RuMoGe2Si2 (Amm2)

RuMoGe2Si2 was modelled from WMoGe2Si2 (Amm2; itself made from WSi2 by substitution) by replacing W by Ru.

Method
PBE: plane-wave DFT (VASP), gave the structure
MACE-MPA-0: machine-learned potential, relaxed for itself

Computing times, on virtual CPUs of a shared server
Method | k-points | One run
PBE (VASP) | 9×10×10 | not given
r2SCAN (GPAW) | 9×10×10 | 6.8 min on 8 CPUs
MACE-MPA-0 | n/a | under 1 s on 1 CPU
One run is the wall time to compute the 6-atom cell from scratch, at fixed geometry with those k-points, plus any analysis of its bands, orbitals and charges, which differs between methods.

A machine-learned potential finds that this structure, once disturbed, distorts and gains at least 17 meV per atom. The density of states is a broadened average over interpolated bands, and can be 20% or more from the value at the Fermi level itself.

Structure
The crystal is orthorhombic (Amm2). Its primitive cell in extended XYZ format, in Å:
6
Lattice="4.6091 0 0 0 2.3067 4.0604 0 -2.3067 4.0604" pbc="T T T"
Si 0 0 5.418
Si 2.305 0 6.802
Ge 0 0 2.694
Ge 2.305 0 1.312
Mo 0 0 8.09
Ru 2.305 0 4.107

Properties
Formation energy (eV/atom): PBE gives −0.155, MACE-MPA-0 gives −0.223
Volume per atom (Å³): PBE gives 14.39, MACE-MPA-0 gives 14.02
Bulk modulus (GPa): MACE-MPA-0 gives 158
Density of states at E_F (states/eV per atom): PBE gives 0.56

It has no band gap in PBE, and the states at the Fermi level are mainly Ru d and Mo d.

Stability
At 0 K, MACE-MPA-0 finds no imaginary vibration in a supercell of 48 atoms.